Relaxed structures: In4NP2As

In In4NP2As, every In atom was replaced by Al or Ga. Each began in the structure of In4NP2As, and the atoms and the lattice relaxed within its symmetry.

Ga4NP2As (R3m), relaxed in PBE (Quantum ESPRESSO):
{"group": "R3m", "cell": {"a": 3.785, "c": 37.163}, "sites": [["As", "3a", 0, 0, 0.6925], ["Ga", "3a", 0, 0, 0.2466], ["Ga", "3a", 0, 0, 0.4931], ["Ga", "3a", 0, 0, 0.7594], ["Ga", "3a", 0, 0, 0.9996], ["N", "3a", 0, 0, 0.4399], ["P", "3a", 0, 0, 0.1829], ["P", "3a", 0, 0, 0.9361]]}
